Computed properties of HgZn2Sn2Te5 (Imm2)

HgZn2Sn2Te5 was derived from MgPb2Sn2Se5 (Imm2; itself made from PbSe by substitution) by replacing Se by Te, then replacing Mg by Hg, then replacing Pb by Zn.

We optimised the atoms and lattice with plane-wave r2SCAN in our DFT code, keeping the symmetry. For comparison we relaxed it with PBEsol (our DFT code), the machine-learned potential PET-OMAD-S and the hybrid HISS (our DFT code).

Computing times, on virtual CPUs of a shared AMD EPYC server
Method | k-points | One run
r2SCAN (our DFT code) | 7×7×7 | 2.6 min on 2 CPUs
PBEsol (our DFT code) | 7×7×7 | 2.5 min on 1 CPU
v2-sregTM (VASP) | 7×7×7 | not given
r2SCAN+SOC (our DFT code) | 7×7×7 | 7.1 min on 4 CPUs
HSE06 (our DFT code) | 7×7×7 | 3 min on 16 CPUs
HISS (our DFT code) | 7×7×7 | 1.9 min on 16 CPUs
PET-OMAD-S | n/a | under 1 s on 1 CPU
One run is the wall time to compute the 10-atom cell from scratch, at fixed geometry with those k-points, plus any analysis of its bands, orbitals and charges, which differs between methods.

A machine-learned potential finds that this structure, once disturbed, distorts and gains at least 93 meV per atom. HISS tends to make a metal's bands too wide and its moments too large, so a GGA is often nearer to measurement. HISS is a doubly range-separated hybrid on PBE, with exact exchange only at middle range. The density of states is a broadened average over interpolated bands, and can be 20% or more from the value at the Fermi level itself. A review of the runs doubts the density of states from HISS (our DFT code), as this method may have relaxed the cell to another structure than the given one.

The crystal is orthorhombic (Imm2). Its primitive cell in POSCAR format:
HgZn2Sn2Te5
1.0
-4.2372 0 0
0 6.1226 0
2.1186 -3.0613 -10.7469
Hg Te Sn Zn
1 5 2 2
Direct
0.3932 0.3932 0.7863
0.7889 0.2889 0.5779
0.2093 0.7093 0.4186
0.6073 0.1073 0.2146
0.0017 0.5017 0.0033
0.3897 0.8897 0.7795
0.9996 0.9996 0.9993
0.6043 0.6043 0.2085
0.7981 0.7981 0.5961
0.208 0.208 0.416

Method | Formation energy (eV/atom) | Volume per atom (Å³) | Density of states at E_F (states/eV per atom) | Highest phonon at Γ (cm⁻¹)
r2SCAN | −0.201 | 27.88 | 0.25 | 130
PBEsol | −0.185 | 26.76 | 0.28 | 132
PET-OMAD-S | −0.190 | 26.71 | n/a | 129
HISS | n/a | 29.66 | 0.17 | n/a

It has no band gap in r2SCAN. It has none in HSE06 or HISS either. With 9×9×9 k-points in place of 7×7×7, r2SCAN gives a density of states at E_F of 0.28 states/eV per atom.

At 0 K, r2SCAN finds it unstable, with imaginary vibration at the zone centre (down to 90i cm⁻¹).